TaNbMoAl (P4mm)

This crystal was derived from TiNbMoAl (P4mm) by replacing Ti by Ta.

Method
Our DFT code relaxed the cell in r2SCAN, with our DFT code's soft PAW datasets, plane waves to 500 eV, Gaussian smearing of 0.1 eV. A copy was also relaxed with the hybrid HSE06 (our DFT code).

Computing times, on virtual CPUs of a shared AMD EPYC server
Method | k-points | One run
r2SCAN (our DFT code) | 12×12×7 | 50 s on 1 CPU
LAK (VASP) | 12×12×7 | not given
HSE06 (our DFT code) | 10×10×6 | 46 s on 4 CPUs
One run is the wall time to compute the 4-atom cell from scratch, at fixed geometry with those k-points, plus any analysis of its bands, orbitals and charges, which differs between methods.

The plasma energy is the unscreened one, from the bands' slopes on the Fermi surface, which was sampled on a fine grid of its own, and not on the k-mesh. It is not the plasmon's energy, which is shifted by transitions between bands. Among metals that have been measured, Drude fits to optical data mostly come within 10% of such values for simple and noble metals. They are up to about 40% lower for transition metals and their compounds, and lower still for strongly correlated ones. The mean over directions is a root mean square. Spin-orbit coupling can matter with Ta: in tests on metals with 5d elements, it lowered the plasma energy by 5% typically and 17% at most. The resistivity is only the part that phonons cause in a perfect, ordered crystal, by the Boltzmann equation with harmonic phonons and no thermal expansion. In tests, half of 74 compounds measured 1.1 to 2 times r2SCAN's value, or 1.2 to 2.1 times PBEsol's, in part from their defects. A quarter measured more, carbides often several times as much, and a few about a third less than was computed. Spin-orbit coupling is left out, and can matter with Ta: in tests with Ta, W, Re, Ir and Pt, leaving it out put the resistivity 4 to 36% low. The mean over directions is the inverse of the mean conductivity, and is near a polycrystal's value. HSE06 tends to make a metal's bands too wide and its moments too large, so a GGA is often nearer to measurement.

Structure
data_TaNbMoAl
_symmetry_space_group_name_H-M 'P4mm'
_symmetry_Int_Tables_number 99
_cell_length_a 3.33
_cell_length_b 3.33
_cell_length_c 6.053
_cell_angle_alpha 90
_cell_angle_beta 90
_cell_angle_gamma 90
loop_
_atom_site_label
_atom_site_fract_x
_atom_site_fract_y
_atom_site_fract_z
Al1 0.5 0.5 0.7383
Ta1 0 0 0.9947
Nb1 0 0 0.4835
Mo1 0.5 0.5 0.2366

Properties
Method | Formation energy (eV/atom) | Volume per atom (Å³) | Resistivity from phonons at 300 K (mean over directions), in μΩ cm | Drude plasma energy (mean over directions), in eV
r2SCAN | −0.200 | 16.78 | 29.3 | 3.86
HSE06 | −0.234 | 16.69 | n/a | n/a

It has no band gap in r2SCAN, and the states at the Fermi level are mainly Nb d and Ta d. It has none in HSE06 either.

Stability
At 0 K, r2SCAN finds no imaginary vibration in a supercell of 128 atoms.